Computed properties of Zr2Co2Cu (C2/c)

The starting structure is a calculated one from the Alexandria database (agm003396107).

Method
The geometry is from r2SCAN (our DFT code, 500 eV cutoff) under symmetry constraints. Values from the hybrid HSE06 (our DFT code), PBEsol (our DFT code) and the machine-learned potential PET-OMat-S follow a separate relaxation.

Computing times, on virtual CPUs of a shared AMD EPYC server
Method | k-points | One run
r2SCAN (our DFT code) | 8×8×5 | 2.2 min on 1 CPU
r2SCAN (VASP) | 8×8×5 | not given
PBEsol (our DFT code) | 8×8×5 | 85 s on 1 CPU
r2SCAN+rVV10 (our DFT code) | 8×8×5 | 2.4 min on 2 CPUs
HSE06 (our DFT code) | 8×8×5 | 90 s on 8 CPUs
HISS (our DFT code) | 8×8×5 | 1.8 min on 8 CPUs
PET-OMat-S | n/a | under 1 s on 1 CPU
One run is the wall time to compute the 10-atom cell from scratch, at fixed geometry with those k-points, plus any analysis of its bands, orbitals and charges, which differs between methods.

The properties listed below are for a state with no moment on Co. HSE06 tends to make a metal's bands too wide and its moments too large, so a GGA is often nearer to measurement. The density of states is a broadened average over interpolated bands, and can be 20% or more from the value at the Fermi level itself.

Properties
Property | r2SCAN | HSE06 | PBEsol | PET-OMat-S
Formation energy (eV/atom) | −0.149 | 0.038 | −0.274 | −0.265
Volume per atom (Å³) | 15.28 | 15.37 | 14.91 | 15.46
Bulk modulus (GPa) | n/a | n/a | n/a | 139
Density of states at E_F (states/eV per atom) | 0.92 | 0.40 | 1.01 | n/a
Highest phonon at Γ (cm⁻¹) | n/a | n/a | 283 | 268

It has no band gap in r2SCAN, and the states at the Fermi level are mainly Co d and Zr d. It has none in HSE06 or HISS either.

Stability
At 0 K, PBEsol finds no imaginary vibration at the zone centre.

Structure
Monoclinic, C2/c (No. 15), with a = 8.920 Å, b = 4.901 Å, c = 7.316 Å, β = 107.2°
Co 8f (0.141, 0.649, 0.011)
Cu 4e (0, 0.667, 1/4)
Zr 8f (0.145, 0.157, 0.146)